Relaxed structures: Ni2Ge

Biaxial strain was applied to Ni2Ge in the (0001) plane. Positive strain is tensile. The atoms and the rest of the lattice relaxed, so that the only stress is the imposed one.

Ni2Ge (P-62m), -2% biaxial strain in the (0001) plane, relaxed in r2SCAN (VASP):
{"group": "P-62m", "cell": {"a": 6.35, "c": 3.024}, "sites": [["Ge", "1a", 0, 0, 0], ["Ge", "2d", "1/3", "2/3", 0.5], ["Ni", "3f", 0, 0.6172, 0], ["Ni", "3g", 0, 0.2786, 0.5]]}

Ni2Ge (P-62m), -2% biaxial strain in the (0001) plane, relaxed in PBEsol (GPAW):
{"group": "P-62m", "cell": {"a": 6.377, "c": 2.955}, "sites": [["Ge", "1a", 0, 0, 0], ["Ge", "2d", "1/3", "2/3", 0.5], ["Ni", "3f", 0, 0.6204, 0], ["Ni", "3g", 0, 0.2829, 0.5]]}

Ni2Ge (P-62m), -1% biaxial strain in the (0001) plane, relaxed in r2SCAN (VASP):
{"group": "P-62m", "cell": {"a": 6.415, "c": 2.951}, "sites": [["Ge", "1a", 0, 0, 0], ["Ge", "2d", "1/3", "2/3", 0.5], ["Ni", "3f", 0, 0.6207, 0], ["Ni", "3g", 0, 0.2832, 0.5]]}

Ni2Ge (P-62m), -1% biaxial strain in the (0001) plane, relaxed in PBEsol (GPAW):
{"group": "P-62m", "cell": {"a": 6.442, "c": 2.895}, "sites": [["Ge", "1a", 0, 0, 0], ["Ge", "2d", "1/3", "2/3", 0.5], ["Ni", "3f", 0, 0.6235, 0], ["Ni", "3g", 0, 0.2867, 0.5]]}

Ni2Ge (P-62m), +1% biaxial strain in the (0001) plane, relaxed in r2SCAN (VASP):
{"group": "P-62m", "cell": {"a": 6.545, "c": 2.848}, "sites": [["Ge", "1a", 0, 0, 0], ["Ge", "2d", "1/3", "2/3", 0.5], ["Ni", "3f", 0, 0.6258, 0], ["Ni", "3g", 0, 0.2896, 0.5]]}

Ni2Ge (P-62m), +1% biaxial strain in the (0001) plane, relaxed in PBEsol (GPAW):
{"group": "P-62m", "cell": {"a": 6.572, "c": 2.801}, "sites": [["Ge", "1a", 0, 0, 0], ["Ge", "2d", "1/3", "2/3", 0.5], ["Ni", "3f", 0, 0.628, 0], ["Ni", "3g", 0, 0.2924, 0.5]]}

Ni2Ge (P-62m), +2% biaxial strain in the (0001) plane, relaxed in r2SCAN (VASP):
{"group": "P-62m", "cell": {"a": 6.61, "c": 2.804}, "sites": [["Ge", "1a", 0, 0, 0], ["Ge", "2d", "1/3", "2/3", 0.5], ["Ni", "3f", 0, 0.6276, 0], ["Ni", "3g", 0, 0.2921, 0.5]]}

Ni2Ge (P-62m), +2% biaxial strain in the (0001) plane, relaxed in PBEsol (GPAW):
{"group": "P-62m", "cell": {"a": 6.637, "c": 2.754}, "sites": [["Ge", "1a", 0, 0, 0], ["Ge", "2d", "1/3", "2/3", 0.5], ["Ni", "3f", 0, 0.6299, 0], ["Ni", "3g", 0, 0.2949, 0.5]]}

Ni2Ge (P-62m), +2% biaxial strain in the (0001) plane, other dimensions held, relaxed in r2SCAN (VASP):
{"group": "P-62m", "cell": {"a": 6.61, "c": 2.893}, "sites": [["Ge", "1a", 0, 0, 0], ["Ge", "2d", "1/3", "2/3", 0.5], ["Ni", "3f", 0, 0.6258, 0], ["Ni", "3g", 0, 0.2894, 0.5]]}

Ni2Ge (P-62m), +2% biaxial strain in the (0001) plane, other dimensions held, relaxed in PBEsol (GPAW):
{"group": "P-62m", "cell": {"a": 6.637, "c": 2.847}, "sites": [["Ge", "1a", 0, 0, 0], ["Ge", "2d", "1/3", "2/3", 0.5], ["Ni", "3f", 0, 0.628, 0], ["Ni", "3g", 0, 0.2921, 0.5]]}
